Cubic KAg3TiSe4 from first principles

KAg3TiSe4 was derived from KAg3ZrSe4 (P-43m) by replacing Zr by Ti.

How was it computed?
The geometry is from r2SCAN (our DFT code, 500 eV cutoff) under symmetry constraints. Single-point runs followed with G0W0@HSE06 (VASP). Values from PBEsol (VASP) follow a separate relaxation.

Computing times, on virtual CPUs of a shared AMD EPYC server
Method | k-points | One run
r2SCAN (our DFT code) | 4×4×4 | 32 s on 1 CPU
PBEsol (VASP) | 4×4×4 | not given
r2SCAN+D3(BJ)-ATM (our DFT code) | 4×4×4 | 18 s on 1 CPU
DD-r2SCANH (VASP) | 2×2×2 | not given
HSE06 (our DFT code) | 3×3×3 | 36 s on 2 CPUs
G0W0@HSE06 (VASP) | 2×2×2 | not given
evGW@r2SCAN (VASP) | 2×2×2 | not given
One run is the wall time to compute the 9-atom cell from scratch, at fixed geometry with those k-points, plus any analysis of its bands, orbitals and charges, which differs between methods. One run of DD-r2SCANH (VASP) leaves out the run for its permittivity. Semilocal runs correct the energies, forces and stresses of HSE06 (our DFT code) for a coarse k-mesh, and a single run's time leaves them out.

The G0W0@HSE06 gap is rough, as its basis and k-mesh aren't fully converged.

Where are the atoms?
The crystal is cubic (P-43m). Its primitive cell in POSCAR format:
KAg3TiSe4
1.0
4.5235 0 4.5235
4.5235 0 -4.5235
0 6.3971 0
K Se Ti Ag
1 4 1 3
Direct
0 0 0
0.2816 0.2816 0.2816
0.2816 0.7184 0.7184
0.7184 0.7184 0.2816
0.7184 0.2816 0.7184
0.5 0.5 0.5
0 0.5 0.5
0.5 0 0.5
0.5 0.5 0

What is known of its stability?
At 0 K, r2SCAN finds no imaginary vibration at the zone centre, though PBEsol finds almost no stiffness against one strain.

What does the calculation predict?
Property | Method and value
Band gap (eV) | r2SCAN gives 1.56, G0W0@HSE06 gives 2.49, PBEsol gives 1.14
Formation energy (eV/atom) | r2SCAN gives −0.796, PBEsol gives −0.649
Volume per atom (Å³) | r2SCAN gives 29.09, PBEsol gives 27.76
Mean static permittivity | r2SCAN gives 6.4, PBEsol gives 6.9
Harmonic-mean electron mass (m_e) | r2SCAN gives 0.623, PBEsol gives 0.426

In r2SCAN the gap is indirect; the valence edge is mainly Se p and Ag d; the conduction edge is mainly Ag s, Se s and K s. evGW@r2SCAN tends to overestimate gaps. The self-consistent evGW@r2SCAN in the program VASP gives a band gap of 2.45 eV. GAM in the program VASP disagrees on the volume per atom, giving 31.97 Å³.